Relaxed structures: ZnO

In ZnO, a fraction x of the Zn atoms was replaced by Mg. Every composition used one cell of 8 atoms with 4 of these sites, and the atoms and the lattice relaxed.

ZnO (Cmc21), relaxed in PBEsol (VASP):
{"group": "Cmc2_1", "cell": {"a": 3.237, "b": 5.607, "c": 5.226}, "sites": [["O", "4a", 0, 0.1666, 0.6204], ["Zn", "4a", 0, 0.1668, 0.9993]]}

ZnO (started in Cmc21), relaxed in PBE (Quantum ESPRESSO):
{"group": "P6_3mc", "cell": {"a": 3.282, "c": 5.296}, "sites": [["O", "2b", "1/3", "2/3", 0.6203], ["Zn", "2b", "1/3", "2/3", 0.9994]]}

MgZn3O4 (Cm), relaxed in PBEsol (VASP):
{"group": "Cm", "cell": {"a": 11.805, "b": 3.255, "c": 5.609, "beta": 118.36}, "sites": [["Mg", "2a", 0.2481, 0.5, 0.4171], ["O", "2a", 0.1907, 0, 0.5227], ["O", "2a", 0.1914, 0.5, 0.0252], ["O", "2a", 0.4384, 0.5, 0.6061], ["O", "2a", 0.4415, 0, 0.108], ["Zn", "2a", 0.0002, 0, 0.3356], ["Zn", "2a", 0.0008, 0.5, 0.8312], ["Zn", "2a", 0.2496, 0, 0.9147]]}

MgZnO2 (Cm), relaxed in PBEsol (VASP):
{"group": "Cm", "cell": {"a": 11.711, "b": 3.27, "c": 5.612, "beta": 118.09}, "sites": [["Mg", "2a", 0.2488, 0.5, 0.0762], ["Mg", "2a", 0.4973, 0.5, 0.6639], ["O", "2a", 0.1884, 0, 0.858], ["O", "2a", 0.1938, 0.5, 0.3598], ["O", "2a", 0.4399, 0.5, 0.273], ["O", "2a", 0.4425, 0, 0.7752], ["Zn", "2a", 0.0006, 0.5, 0.1681], ["Zn", "2a", 0.2494, 0, 0.5864]]}

Mg3ZnO4 (Cm), relaxed in PBEsol (VASP):
{"group": "Cm", "cell": {"a": 11.664, "b": 3.283, "c": 5.663, "beta": 119.02}, "sites": [["Mg", "2a", 0.2454, 0, 0.581], ["Mg", "2a", 0.2481, 0.5, 0.0782], ["Mg", "2a", 0.497, 0.5, 0.6668], ["O", "2a", 0.1905, 0, 0.8586], ["O", "2a", 0.1961, 0.5, 0.3618], ["O", "2a", 0.4404, 0, 0.7727], ["O", "2a", 0.4432, 0.5, 0.2772], ["Zn", "2a", 0, 0.5, 0.1641]]}
